Relaxed structures: Sc4RhGa3

The outermost plane of Ga on both faces of a (110) film of Sc4RhGa3 was replaced by Al, In or Sn. The film has 32 atoms in its cell. They relaxed, at the in-plane lattice that an earlier step gave it.

A (110) film of Sc4RhGa3, about 9 Å thick, relaxed in PBEsol:
32
Lattice="13.0773 0 0 0 4.6481 0 0 0 19.9757" pbc="T T F"
Ga 3.209 0 6.437
Ga 9.869 0 6.437
Ga 6.539 0 6.501
Sc 1.512 2.324 6.452
Sc 4.858 2.324 6.452
Sc 8.219 2.324 6.452
Sc 11.565 2.324 6.452
Rh 0 0 6.726
Sc 1.507 0 8.821
Sc 11.57 0 8.821
Rh 0 2.324 8.782
Ga 3.121 2.324 8.767
Ga 6.539 2.324 8.764
Ga 9.956 2.324 8.767
Sc 4.829 0 8.897
Sc 8.249 0 8.897
Sc 4.829 2.324 11.078
Sc 8.249 2.324 11.078
Rh 0 0 11.194
Ga 3.121 0 11.209
Ga 6.539 0 11.212
Ga 9.956 0 11.209
Sc 1.507 2.324 11.154
Sc 11.57 2.324 11.154
Rh 0 2.324 13.249
Sc 1.512 0 13.524
Sc 4.858 0 13.524
Sc 8.219 0 13.524
Sc 11.565 0 13.524
Ga 3.209 2.324 13.539
Ga 6.539 2.324 13.474
Ga 9.869 2.324 13.539

A (110) film of Sc4RhGa3, about 9 Å thick, relaxed in r2SCAN:
32
Lattice="13.0773 0 0 0 4.6481 0 0 0 19.9757" pbc="T T F"
Ga 3.204 0 6.365
Ga 6.539 0 6.412
Ga 9.873 0 6.365
Sc 1.521 2.324 6.398
Sc 4.864 2.324 6.414
Sc 8.213 2.324 6.414
Sc 11.556 2.324 6.398
Rh 0 0 6.676
Sc 1.506 0 8.797
Sc 11.571 0 8.797
Rh 0 2.324 8.772
Ga 3.114 2.324 8.763
Ga 6.539 2.324 8.772
Ga 9.963 2.324 8.763
Sc 4.827 0 8.864
Sc 8.25 0 8.864
Sc 4.827 2.324 11.112
Sc 8.25 2.324 11.112
Rh 0 0 11.203
Ga 3.114 0 11.212
Ga 6.539 0 11.204
Ga 9.963 0 11.212
Sc 1.506 2.324 11.179
Sc 11.571 2.324 11.179
Rh 0 2.324 13.3
Sc 1.521 0 13.577
Sc 4.864 0 13.562
Sc 8.213 0 13.562
Sc 11.556 0 13.577
Ga 3.204 2.324 13.611
Ga 6.539 2.324 13.563
Ga 9.873 2.324 13.611

A (110) film of Sc4RhGa3, about 9 Å thick, with Al for the outermost Ga, relaxed in PBEsol:
32
Lattice="13.0773 0 0 0 4.6481 0 0 0 20.1014" pbc="T T F"
Sc 4.859 2.324 6.401
Sc 8.218 2.324 6.401
Al 3.201 0 6.522
Al 9.876 0 6.522
Sc 1.486 2.324 6.521
Sc 11.591 2.324 6.521
Al 6.539 0 6.578
Rh 0 0 6.819
Ga 6.539 2.324 8.709
Ga 3.174 2.324 8.755
Ga 9.903 2.324 8.755
Sc 1.524 0 8.927
Sc 11.553 0 8.927
Rh 0 2.324 8.86
Sc 4.855 0 9.004
Sc 8.222 0 9.004
Sc 4.855 2.324 11.098
Sc 8.222 2.324 11.098
Rh 0 0 11.241
Sc 1.524 2.324 11.174
Sc 11.553 2.324 11.174
Ga 3.174 0 11.347
Ga 9.903 0 11.347
Ga 6.539 0 11.393
Rh 0 2.324 13.282
Al 6.539 2.324 13.523
Sc 1.486 0 13.58
Sc 11.591 0 13.58
Al 3.201 2.324 13.58
Al 9.876 2.324 13.58
Sc 4.859 0 13.7
Sc 8.218 0 13.7

A (110) film of Sc4RhGa3, about 9 Å thick, with Al for the outermost Ga, relaxed in r2SCAN:
32
Lattice="13.0773 0 0 0 4.6481 0 0 0 20.1014" pbc="T T F"
Sc 4.862 2.324 6.287
Sc 8.215 2.324 6.287
Al 3.208 0 6.491
Al 6.539 0 6.55
Al 9.869 0 6.491
Sc 1.495 2.324 6.475
Sc 11.582 2.324 6.475
Rh 0 0 6.789
Ga 6.539 2.324 8.643
Ga 3.205 2.324 8.716
Ga 9.873 2.324 8.716
Sc 1.533 0 8.92
Sc 11.544 0 8.92
Rh 0 2.324 8.855
Sc 4.87 0 8.995
Sc 8.207 0 8.995
Sc 4.87 2.324 11.107
Sc 8.207 2.324 11.107
Rh 0 0 11.246
Sc 1.533 2.324 11.182
Sc 11.544 2.324 11.182
Ga 3.205 0 11.385
Ga 9.873 0 11.385
Ga 6.539 0 11.458
Rh 0 2.324 13.312
Sc 1.495 0 13.626
Sc 11.582 0 13.626
Al 3.208 2.324 13.611
Al 6.539 2.324 13.552
Al 9.869 2.324 13.611
Sc 4.862 0 13.815
Sc 8.215 0 13.815

A (110) film of Sc4RhGa3, about 9 Å thick, with In for the outermost Ga, relaxed in PBEsol:
32
Lattice="13.0773 0 0 0 4.6481 0 0 0 20.1014" pbc="T T F"
In 3.142 0 6.103
In 9.935 0 6.103
In 6.539 0 6.231
Sc 1.456 2.324 6.551
Sc 4.801 2.324 6.64
Sc 8.276 2.324 6.64
Sc 11.621 2.324 6.551
Rh 0 0 6.735
Sc 1.515 0 8.845
Sc 11.563 0 8.845
Sc 4.823 0 8.921
Sc 8.254 0 8.921
Rh 0 2.324 8.889
Ga 3.092 2.324 8.881
Ga 6.539 2.324 8.904
Ga 9.986 2.324 8.881
Rh 0 0 11.212
Ga 3.092 0 11.221
Ga 6.539 0 11.198
Ga 9.986 0 11.221
Sc 4.823 2.324 11.181
Sc 8.254 2.324 11.181
Sc 1.515 2.324 11.256
Sc 11.563 2.324 11.256
Rh 0 2.324 13.366
Sc 4.801 0 13.462
Sc 8.276 0 13.462
Sc 1.456 0 13.55
Sc 11.621 0 13.55
In 6.539 2.324 13.87
In 3.142 2.324 13.998
In 9.935 2.324 13.998

A (110) film of Sc4RhGa3, about 9 Å thick, with In for the outermost Ga, relaxed in r2SCAN:
32
Lattice="13.0773 0 0 0 4.6481 0 0 0 20.1014" pbc="T T F"
In 3.151 0 5.989
In 6.539 0 6.038
In 9.927 0 5.989
Sc 1.475 2.324 6.528
Sc 11.602 2.324 6.528
Sc 4.83 2.324 6.595
Sc 8.247 2.324 6.595
Rh 0 0 6.699
Sc 1.525 0 8.829
Sc 11.552 0 8.829
Sc 4.84 0 8.869
Sc 8.237 0 8.869
Rh 0 2.324 8.888
Ga 3.124 2.324 8.881
Ga 6.539 2.324 8.914
Ga 9.954 2.324 8.881
Rh 0 0 11.213
Ga 3.124 0 11.221
Ga 6.539 0 11.187
Ga 9.954 0 11.221
Sc 4.84 2.324 11.233
Sc 8.237 2.324 11.233
Sc 1.525 2.324 11.273
Sc 11.552 2.324 11.273
Rh 0 2.324 13.402
Sc 4.83 0 13.506
Sc 8.247 0 13.506
Sc 1.475 0 13.573
Sc 11.602 0 13.573
In 3.151 2.324 14.113
In 6.539 2.324 14.063
In 9.927 2.324 14.113

A (110) film of Sc4RhGa3, about 9 Å thick, with Sn for the outermost Ga, relaxed in PBEsol:
32
Lattice="13.0773 0 0 0 4.6481 0 0 0 20.1014" pbc="T T F"
Sn 6.539 0 6.021
Sn 3.141 0 6.054
Sn 9.936 0 6.054
Sc 1.511 2.324 6.594
Sc 4.872 2.324 6.566
Sc 8.206 2.324 6.566
Sc 11.567 2.324 6.594
Rh 0 0 6.769
Sc 4.864 0 8.836
Sc 8.213 0 8.836
Sc 1.523 0 8.859
Sc 11.554 0 8.859
Rh 0 2.324 8.904
Ga 3.179 2.324 8.916
Ga 6.539 2.324 8.917
Ga 9.898 2.324 8.916
Rh 0 0 11.197
Ga 3.179 0 11.185
Ga 6.539 0 11.185
Ga 9.898 0 11.185
Sc 1.523 2.324 11.242
Sc 11.554 2.324 11.242
Sc 4.864 2.324 11.265
Sc 8.213 2.324 11.265
Rh 0 2.324 13.332
Sc 1.511 0 13.507
Sc 4.872 0 13.536
Sc 8.206 0 13.536
Sc 11.567 0 13.507
Sn 3.141 2.324 14.047
Sn 9.936 2.324 14.047
Sn 6.539 2.324 14.081

A (110) film of Sc4RhGa3, about 9 Å thick, with Sn for the outermost Ga, relaxed in r2SCAN:
32
Lattice="13.0773 0 0 0 4.6481 0 0 0 20.1014" pbc="T T F"
Sn 3.124 0 5.945
Sn 6.539 0 5.889
Sn 9.954 0 5.945
Sc 4.875 2.324 6.468
Sc 8.202 2.324 6.468
Sc 1.527 2.324 6.573
Sc 11.551 2.324 6.573
Rh 0 0 6.74
Sc 1.541 0 8.847
Sc 4.889 0 8.788
Sc 8.189 0 8.788
Sc 11.537 0 8.847
Rh 0 2.324 8.905
Ga 3.226 2.324 8.903
Ga 6.539 2.324 8.88
Ga 9.851 2.324 8.903
Rh 0 0 11.197
Ga 3.226 0 11.198
Ga 6.539 0 11.221
Ga 9.851 0 11.198
Sc 1.541 2.324 11.254
Sc 4.889 2.324 11.314
Sc 8.189 2.324 11.314
Sc 11.537 2.324 11.254
Rh 0 2.324 13.361
Sc 1.527 0 13.528
Sc 11.551 0 13.528
Sc 4.875 0 13.633
Sc 8.202 0 13.633
Sn 3.124 2.324 14.157
Sn 6.539 2.324 14.212
Sn 9.954 2.324 14.157
